Relaxed structures: Pb2HfTiO6

In Pb2HfTiO6, every Ti atom was replaced by Zr, Nb or Sn. Each began in the structure of Pb2HfTiO6, and the atoms and the lattice relaxed within its symmetry.

Pb2HfTiO6 (P4/mmm), unstable to distortion according to a learned potential, relaxed in PBE (VASP):
{"group": "P4/mmm", "cell": {"a": 5.727, "c": 4.086}, "sites": [["Hf", "1d", 0.5, 0.5, 0.5], ["O", "1a", 0, 0, 0], ["O", "1c", 0.5, 0.5, 0], ["O", "4k", 0.2432, 0.2432, 0.5], ["Pb", "2f", 0, 0.5, 0], ["Ti", "1b", 0, 0, 0.5]]}

Pb2HfNbO6 (P4/mmm), unstable to distortion according to a learned potential, relaxed in PBE (VASP):
{"group": "P4/mmm", "cell": {"a": 5.825, "c": 4.121}, "sites": [["Hf", "1d", 0.5, 0.5, 0.5], ["Nb", "1b", 0, 0, 0.5], ["O", "1a", 0, 0, 0], ["O", "1c", 0.5, 0.5, 0], ["O", "4k", 0.246, 0.246, 0.5], ["Pb", "2f", 0, 0.5, 0]]}

Pb2HfZrO6 (P4/mmm), held on the lattice of Pb2HfTiO6, relaxed in PBE (VASP):
{"group": "P4/mmm", "cell": {"a": 5.727, "c": 4.086}, "sites": [["Hf", "1d", 0.5, 0.5, 0.5], ["O", "1a", 0, 0, 0], ["O", "1c", 0.5, 0.5, 0], ["O", "4k", 0.2511, 0.2511, 0.5], ["Pb", "2f", 0, 0.5, 0], ["Zr", "1b", 0, 0, 0.5]]}
